Relaxed structures: Pb5SnS4Se2

One point defect at a time was put into Pb5SnS4Se2: Pb vacancy (site 2 of 5); Pb vacancy (site 4 of 5). The perfect cell has 36 atoms. Its lattice was held, and the atoms relaxed.

A neutral Pb vacancy (site 2 of 5) in Pb5SnS4Se2 (P1), 36-atom cell, relaxed in PBEsol:
35
Lattice="-1.9285 4.2005 8.1794 7.2283 -2.0996 8.1782 9.1585 6.3026 -0.0014" pbc="T T T"
Pb 5.781 4.167 1.34
S 8.691 4.212 2.16
Pb 2.47 2.074 2.743
Se 5.393 2.08 3.51
Sn 8.276 6.308 4.017
S 1.798 4.193 4.717
S 10.824 6.311 4.674
Pb 4.734 4.144 5.48
Se 7.733 4.212 6.049
Se 7.728 8.419 6.06
Pb 1.551 2.073 6.826
Pb 10.735 4.23 6.833
S 13.535 4.125 7.537
S 4.443 6.29 7.517
S 4.374 2.182 7.575
Pb 7.189 2.084 8.193
Pb 16.315 4.223 8.17
Pb 7.209 6.301 8.218
S 10.081 2.121 8.838
S 0.927 4.178 8.846
S 10.132 6.321 8.851
Pb 3.831 4.197 9.507
Pb 13.039 6.334 9.467
S 6.78 0.021 10.306
S 6.739 4.18 10.301
Pb 9.659 4.21 10.89
Pb 9.683 8.44 10.925
Se 3.488 2.069 11.602
Se 12.567 4.206 11.61
Sn 6.285 2.129 12.215
Sn 6.266 6.276 12.23
S 9.026 6.315 12.911
Pb 11.945 6.351 13.689
Se 5.812 4.183 14.233
Pb 8.651 4.205 14.987

A neutral Pb vacancy (site 4 of 5) in Pb5SnS4Se2 (P1), 36-atom cell, relaxed in PBEsol:
35
Lattice="-1.9285 4.2005 8.1794 7.2283 -2.0996 8.1782 9.1585 6.3026 -0.0014" pbc="T T T"
Pb 0.05 0.026 0.091
Pb 5.676 4.187 1.302
S 8.671 4.221 2.149
Se 5.498 2.09 3.447
Sn 8.368 6.34 4.023
S 10.941 6.237 4.703
S 1.768 4.299 4.803
Pb 4.645 0.023 5.454
Pb 4.672 4.168 5.452
Se 7.686 4.211 6.046
Se 7.716 8.421 6.069
Pb 1.485 2.103 6.808
Pb 10.618 4.208 6.833
S 4.42 2.11 7.507
S 13.59 4.195 7.509
S 4.366 6.276 7.492
Pb 7.254 6.308 8.247
Pb 7.305 2.074 8.286
S 10.109 2.193 8.843
S 0.974 4.09 8.767
S 10.052 6.313 8.844
Pb 3.773 4.206 9.478
Pb 13.055 6.304 9.499
S 6.675 0.036 10.313
S 6.745 4.166 10.316
Pb 9.65 4.165 10.89
Pb 9.635 8.448 10.909
Se 3.488 2.107 11.63
Se 12.646 4.188 11.617
Sn 6.417 2.075 12.21
Sn 6.305 6.302 12.232
S 9.089 6.303 12.931
Pb 11.913 6.291 13.668
Se 5.738 4.189 14.235
Pb 8.664 4.186 15.05
